Computed properties of PtPdTeSe3 (Pc)

The starting structure is that of PdSe2 (Pbca), with 1/2 of the Pd replaced by Pt and 1/4 of the Se replaced by Te in one ordered arrangement.

Method
VASP relaxed the cell in rev-vdW-DF2, with PBE PAW potentials (Se, Pd, Te, Pt), a 450 eV cutoff, Gaussian smearing of 0.1 eV. That geometry also served for r2SCAN (GPAW).

Computing times, on virtual CPUs of a shared server
Method | k-points | One run
rev-vdW-DF2 (VASP) | 4×6×5 | not given
r2SCAN (GPAW) | 4×6×5 | 4.1 min on 8 CPUs
One run is the wall time to compute the 12-atom cell from scratch, at fixed geometry with those k-points, plus any analysis of its bands, orbitals and charges, which differs between methods.

The density of states is a broadened average over interpolated bands, and can be 20% or more from the value at the Fermi level itself.

Properties
Property | Method and value
Formation energy (eV/atom) | rev-vdW-DF2 gives −0.228
Volume per atom (Å³) | rev-vdW-DF2 gives 22.69
Density of states within 0.4 eV of E_F (states/eV per atom) | rev-vdW-DF2 gives 0.29, r2SCAN gives 0.24

It has no band gap in rev-vdW-DF2, and the states at the Fermi level are mainly Pd d and Se p. Local-orbital optB88-vdW in the program CP2K disagrees on the volume per atom, giving 24.53 Å³.

Structure
data_PtPdTeSe3
_symmetry_space_group_name_H-M 'Pc'
_symmetry_Int_Tables_number 7
_cell_length_a 7.489
_cell_length_b 5.964
_cell_length_c 6.096
_cell_angle_alpha 90
_cell_angle_beta 90.47
_cell_angle_gamma 90
loop_
_atom_site_label
_atom_site_fract_x
_atom_site_fract_y
_atom_site_fract_z
Se1 0.086 0.3639 0.1239
Se2 0.9003 0.1348 0.8834
Se3 0.6155 0.3696 0.3722
Pd1 0.9973 0.2483 0.505
Te1 0.3913 0.1412 0.6152
Pt1 0.5096 0.2551 0.0003